Orthorhombic Al3InSbTe3 from first principles

This crystal was derived from In4SbTe3 (I4/mmm) by replacing 75% of the In by Al in an ordered pattern.

VASP relaxed the cell in r2SCAN, with PBE PAW potentials (Al, In_d, Sb, Te), a 450 eV cutoff, Gaussian smearing of 0.1 eV. A copy was also relaxed with PBEsol (VASP) and the machine-learned potential PET-MAD-S 1.6.

Computing times, on virtual CPUs of a shared AMD EPYC server
Method | k-points | One run
r2SCAN (VASP) | 8×8×8 | not given
r2SCAN (GPAW) | 8×8×8 | 8 min on 8 CPUs
PBEsol (VASP) | 8×8×8 | not given
PET-MAD-S 1.6 | n/a | under 1 s on 1 CPU
One run is the wall time to compute the 8-atom cell from scratch, at fixed geometry with those k-points, plus any analysis of its bands, orbitals and charges, which differs between methods.

The density of states is a broadened average over interpolated bands, and can be 20% or more from the value at the Fermi level itself.

The crystal is orthorhombic (Immm). Its primitive cell in extended XYZ format, in Å:
8
Lattice="-2.9768 2.944 5.8944 2.9768 -2.944 5.8944 2.9768 2.944 -5.8944" pbc="T T T"
In 0 2.944 0
Al 2.977 0 0
Al 0 0 2.887
Al 0 0 8.902
Sb 0 0 0
Te 0 0 5.894
Te 0 2.944 3.073
Te 2.977 0 2.821

Property | r2SCAN | PBEsol | PET-MAD-S 1.6
Formation energy (eV/atom) | −0.198 | −0.180 | −0.246
Volume per atom (Å³) | 25.83 | 25.16 | 25.44
Bulk modulus (GPa) | n/a | n/a | 59
Density of states within 0.4 eV of E_F (states/eV per atom) | 0.32 | 0.34 | n/a

It has no band gap in r2SCAN.

At 0 K, PET-MAD-S 1.6 finds no imaginary vibration in a supercell of 64 atoms. Its r2SCAN energy of mixing from In4SbTe3 and Al4SbTe3 in the I4/mmm structure is +20 meV/atom.